Relaxed structures from a DFT study of S on P's site in BP (F-43m)

They can include metastable forms, forms that only their symmetry keeps from distorting, and reference structures, such as a clean host or a free molecule. Many lattices were held, and may come from another functional.

A supercell with the defect (32 B, 31 P and 1 S atoms, charge +1), relaxed in r2SCAN:
64
Lattice="0 9.0641 0 -9.0641 0 0 0 0 9.0641" pbc="T T T"
B -4.528 0 0
B -2.27 2.266 0
B 0 4.536 0
B -6.798 6.794 0
S -7.931 1.133 1.133
P -3.399 1.133 1.133
P -5.661 3.403 1.144
P -1.137 3.403 1.122
P -7.931 5.665 1.133
P -3.399 5.665 1.133
P -5.661 7.927 1.122
P -1.137 7.927 1.144
B -2.27 0 2.266
B -4.528 2.266 2.266
B -0.015 2.281 2.281
B -6.798 4.536 2.266
B -2.265 4.531 2.271
B -4.532 6.799 2.271
B 0 6.794 2.266
B -6.783 9.049 2.281
P -5.661 1.144 3.403
P -1.137 1.122 3.403
P -7.92 3.403 3.403
P -3.399 3.401 3.401
P -5.663 5.665 3.401
P -1.135 5.665 3.401
P -7.942 7.927 3.403
P -3.399 7.929 3.401
B 0 0 4.536
B -6.798 2.266 4.536
B -2.265 2.271 4.532
B -4.531 4.533 4.533
B -0.005 4.531 4.532
B -6.793 6.799 4.532
B -2.267 6.797 4.533
B -4.533 9.059 4.532
P -7.931 1.133 5.665
P -3.399 1.133 5.665
P -5.663 3.401 5.665
P -1.135 3.401 5.665
P -7.931 5.665 5.665
P -3.399 5.665 5.665
P -5.663 7.929 5.665
P -1.135 7.929 5.665
B -6.798 0 6.794
B -4.532 2.271 6.799
B 0 2.266 6.794
B -6.793 4.531 6.799
B -2.267 4.533 6.797
B -4.531 6.797 6.797
B -0.005 6.799 6.799
B -2.265 9.059 6.799
P -5.661 1.122 7.927
P -1.137 1.144 7.927
P -7.942 3.403 7.927
P -3.399 3.401 7.929
P -5.663 5.665 7.93
P -1.135 5.665 7.929
P -7.92 7.927 7.927
P -3.399 7.929 7.93
B -6.783 2.281 9.049
B -0.015 9.049 9.05
B -4.532 4.531 9.06
B -2.265 6.799 9.06

A supercell with the defect (108 B, 107 P and 1 S atoms, charge +1), relaxed in r2SCAN:
216
Lattice="0 13.5962 0 -13.5962 0 0 0 0 13.5962" pbc="T T T"
B -9.059 0 0
B -4.533 0 -0.001
B -6.797 2.267 -0.001
B -2.271 2.266 0
B -4.532 4.533 0
B 0 4.538 0
B -11.329 6.8 -0.001
B -6.798 6.798 -0.001
B -2.266 6.799 0
B -9.064 9.064 0
B -4.531 9.065 -0.001
B 0 9.063 -0.001
B -11.33 11.325 0
B -6.797 11.33 0
S -12.463 1.134 1.132
P -7.927 1.133 1.133
P -3.403 1.133 1.133
P -10.193 3.403 1.144
P -5.665 3.4 1.133
P -1.137 3.403 1.122
P -12.463 5.669 1.133
P -7.932 5.665 1.134
P -3.399 5.664 1.132
P -10.197 7.931 1.133
P -5.665 7.931 1.133
P -1.134 7.931 1.133
P -12.464 10.193 1.133
P -7.932 10.198 1.132
P -3.399 10.197 1.135
P -10.193 12.459 1.122
P -5.665 12.462 1.133
P -1.138 12.459 1.145
B -6.797 0 2.266
B -2.272 0 2.266
B -9.059 2.266 2.266
B -4.533 2.267 2.266
B -0.015 2.28 2.281
B -11.33 4.538 2.266
B -6.797 4.533 2.266
B -2.265 4.532 2.271
B -9.064 6.799 2.266
B -4.531 6.798 2.267
B 0 6.799 2.266
B -11.329 9.063 2.266
B -6.799 9.065 2.267
B -2.266 9.064 2.266
B -9.065 11.331 2.271
B -4.533 11.33 2.266
B 0 11.325 2.266
B -11.316 13.581 2.281
P -10.193 1.144 3.403
P -5.665 1.133 3.4
P -1.138 1.121 3.404
P -12.453 3.403 3.403
P -7.929 3.401 3.402
P -3.401 3.399 3.4
P -10.195 5.668 3.401
P -5.665 5.665 3.4
P -1.134 5.667 3.4
P -12.463 7.931 3.4
P -7.931 7.931 3.4
P -3.4 7.931 3.4
P -10.197 10.195 3.4
P -5.666 10.196 3.4
P -1.136 10.194 3.402
P -12.475 12.459 3.404
P -7.93 12.463 3.4
P -3.402 12.46 3.402
B -4.533 0 4.532
B 0 0 4.538
B -11.33 2.266 4.537
B -6.797 2.266 4.532
B -2.265 2.271 4.531
B -9.063 4.533 4.533
B -4.532 4.533 4.533
B -0.005 4.532 4.531
B -11.33 6.799 4.532
B -6.798 6.799 4.532
B -2.267 6.799 4.533
B -9.063 9.064 4.533
B -4.532 9.064 4.532
B 0 9.064 4.532
B -11.325 11.331 4.531
B -6.798 11.33 4.533
B -2.267 11.329 4.533
B -9.065 13.591 4.531
P -12.464 1.133 5.669
P -7.932 1.134 5.665
P -3.399 1.131 5.665
P -10.195 3.401 5.668
P -5.665 3.399 5.666
P -1.134 3.399 5.667
P -12.462 5.664 5.665
P -7.93 5.666 5.666
P -3.4 5.665 5.666
P -10.197 7.931 5.666
P -5.665 7.931 5.666
P -1.134 7.931 5.666
P -12.465 10.197 5.665
P -7.931 10.196 5.666
P -3.4 10.196 5.666
P -10.197 12.463 5.667
P -5.666 12.462 5.666
P -1.136 12.46 5.668
B -11.329 0 6.799
B -6.799 -0.001 6.797
B -2.266 0 6.799
B -9.064 2.266 6.798
B -4.531 2.267 6.797
B 0 2.267 6.799
B -11.33 4.533 6.798
B -6.797 4.533 6.798
B -2.267 4.533 6.798
B -9.063 6.799 6.798
B -4.532 6.799 6.798
B -0.001 6.798 6.797
B -11.329 9.065 6.797
B -6.798 9.064 6.798
B -2.266 9.064 6.798
B -9.063 11.33 6.798
B -4.532 11.33 6.798
B 0 11.33 6.799
P -10.197 1.133 7.931
P -5.665 1.133 7.931
P -1.134 1.133 7.931
P -12.463 3.4 7.931
P -7.931 3.399 7.931
P -3.4 3.399 7.931
P -10.197 5.666 7.931
P -5.665 5.665 7.931
P -1.134 5.665 7.931
P -12.464 7.931 7.931
P -7.931 7.931 7.931
P -3.4 7.931 7.931
P -10.197 10.196 7.931
P -5.665 10.196 7.931
P -1.134 10.196 7.932
P -12.463 12.462 7.931
P -7.931 12.462 7.931
P -3.4 12.462 7.932
B -9.064 0 9.063
B -4.531 -0.001 9.065
B 0 0 9.063
B -11.329 2.267 9.063
B -6.798 2.267 9.064
B -2.266 2.266 9.063
B -9.063 4.533 9.063
B -4.532 4.533 9.064
B 0 4.533 9.063
B -11.329 6.798 9.064
B -6.797 6.799 9.063
B -2.266 6.799 9.064
B -9.063 9.064 9.064
B -4.532 9.064 9.064
B -0.001 9.065 9.065
B -11.33 11.33 9.063
B -6.798 11.33 9.064
B -2.267 11.33 9.064
P -12.463 1.133 10.193
P -7.932 1.132 10.198
P -3.399 1.134 10.198
P -10.197 3.399 10.195
P -5.665 3.399 10.197
P -1.135 3.401 10.195
P -12.465 5.665 10.198
P -7.931 5.666 10.197
P -3.4 5.666 10.196
P -10.197 7.931 10.197
P -5.665 7.931 10.197
P -1.134 7.931 10.197
P -12.462 10.198 10.198
P -7.93 10.196 10.196
P -3.4 10.196 10.197
P -10.195 12.461 10.195
P -5.665 12.462 10.197
P -1.134 12.463 10.196
B -11.33 0 11.325
B -6.797 0 11.33
B -9.064 2.272 11.33
B -4.532 2.266 11.33
B 0 2.266 11.325
B -11.325 4.532 11.33
B -6.797 4.533 11.329
B -2.266 4.533 11.329
B -9.063 6.799 11.329
B -4.532 6.799 11.329
B 0 6.799 11.33
B -11.33 9.064 11.33
B -6.797 9.064 11.329
B -2.267 9.064 11.329
B -9.063 11.33 11.329
B -4.532 11.33 11.329
B -0.005 11.331 11.331
B -2.265 13.591 11.331
P -10.193 1.122 12.459
P -5.665 1.133 12.463
P -1.137 1.144 12.459
P -12.474 3.403 12.459
P -7.929 3.399 12.463
P -3.402 3.401 12.461
P -10.197 5.667 12.463
P -5.665 5.666 12.463
P -1.135 5.668 12.461
P -12.463 7.931 12.463
P -7.931 7.931 12.463
P -3.4 7.931 12.463
P -10.195 10.194 12.461
P -5.665 10.196 12.463
P -1.134 10.195 12.463
P -12.453 12.459 12.459
P -7.929 12.461 12.461
P -3.401 12.463 12.463
B -11.314 2.282 13.58
B -9.064 4.532 13.591
B -2.265 11.331 13.591
B -0.015 13.581 13.582

A supercell with the defect (32 B, 31 P and 1 S atoms, charge +1), relaxed in HSE06 with r2SCAN's correction to the forces for the k-mesh:
64
Lattice="0 9.0329 0 -9.0329 0 0 0 0 9.0329" pbc="T T T"
S -7.906 1.127 1.131
P -3.389 1.128 1.13
P -5.644 3.389 1.141
P -1.134 3.389 1.119
P -7.905 5.644 1.13
P -3.389 5.644 1.13
P -5.644 7.899 1.119
P -1.134 7.899 1.141
B -2.261 0.001 2.257
B -4.511 2.26 2.257
B -0.008 2.27 2.267
B -6.773 4.522 2.257
B -2.256 4.517 2.262
B -9.032 6.772 2.257
B -4.516 6.777 2.262
B -6.763 9.025 2.267
P -5.644 1.139 3.392
P -1.134 1.117 3.392
P -7.894 3.389 3.392
P -3.388 3.388 3.391
P -5.645 5.644 3.391
P -1.132 5.644 3.39
P -7.916 7.899 3.392
P -3.389 7.901 3.39
B -9.032 0.001 4.519
B -6.773 2.26 4.519
B -2.256 2.264 4.514
B -4.514 4.519 4.516
B -0.003 4.517 4.514
B -6.769 6.777 4.514
B -2.258 6.775 4.516
B -4.516 9.03 4.514
P -7.905 1.128 5.647
P -3.389 1.128 5.647
P -5.645 3.388 5.647
P -1.132 3.388 5.647
P -7.905 5.644 5.647
P -3.389 5.644 5.647
P -5.645 7.901 5.647
P -1.132 7.901 5.647
B -6.773 0.001 6.769
B -9.032 2.26 6.769
B -4.516 2.264 6.774
B -6.769 4.517 6.775
B -2.258 4.519 6.772
B -4.514 6.775 6.772
B -0.003 6.777 6.774
B -2.256 9.03 6.774
P -5.644 1.117 7.902
P -1.134 1.139 7.902
P -7.916 3.389 7.902
P -3.389 3.388 7.903
P -5.645 5.644 7.903
P -1.132 5.644 7.903
P -7.894 7.899 7.902
P -3.388 7.901 7.903
B -4.511 0.001 9.031
B -6.764 2.269 9.022
B -2.261 2.26 9.031
B -9.032 4.522 9.031
B -4.516 4.517 9.027
B -6.773 6.772 9.031
B -2.256 6.777 9.027
B -0.008 9.025 9.021

A supercell with the defect (32 B, 31 P and 1 S atoms, charge +1), relaxed in PBEsol with r2SCAN's correction to the forces for the k-mesh:
64
Lattice="0 9.0421 0 -9.0421 0 0 0 0 9.0421" pbc="T T T"
S -7.913 1.129 1.132
P -3.392 1.129 1.132
P -5.65 3.393 1.143
P -1.135 3.392 1.12
P -7.913 5.65 1.132
P -3.392 5.65 1.132
P -5.65 7.908 1.12
P -1.135 7.907 1.143
B -2.264 0.001 2.26
B -4.515 2.262 2.259
B -0.007 2.27 2.267
B -6.78 4.527 2.259
B -2.258 4.521 2.264
B -9.041 6.779 2.26
B -4.521 6.784 2.264
B -6.772 9.035 2.267
P -5.65 1.14 3.395
P -1.135 1.118 3.395
P -7.902 3.392 3.395
P -3.392 3.391 3.394
P -1.133 5.65 3.394
P -5.651 5.65 3.394
P -7.924 7.907 3.395
P -3.393 7.909 3.394
B -9.041 0.001 4.524
B -6.78 2.262 4.524
B -2.258 2.267 4.518
B -4.519 4.523 4.521
B -0.003 4.521 4.518
B -6.776 6.784 4.518
B -2.26 6.782 4.521
B -4.521 9.039 4.518
P -7.913 1.129 5.653
P -3.392 1.129 5.653
P -5.651 3.391 5.653
P -1.133 3.391 5.652
P -7.913 5.65 5.653
P -3.392 5.65 5.653
P -5.651 7.909 5.652
P -1.133 7.909 5.653
B -6.78 0.001 6.776
B -9.041 2.262 6.776
B -4.521 2.267 6.782
B -6.776 4.521 6.782
B -2.26 4.523 6.779
B -4.519 6.782 6.779
B -0.003 6.784 6.782
B -2.258 9.039 6.782
P -5.65 1.118 7.91
P -1.135 1.14 7.91
P -7.924 3.393 7.91
P -3.392 3.391 7.911
P -5.651 5.65 7.911
P -1.133 5.65 7.911
P -7.902 7.908 7.91
P -3.392 7.909 7.911
B -4.515 0.001 9.04
B -6.772 2.27 9.033
B -2.264 2.262 9.04
B -9.041 4.527 9.04
B -4.521 4.521 9.036
B -6.78 6.779 9.04
B -2.258 6.784 9.036
B -0.007 9.035 9.032
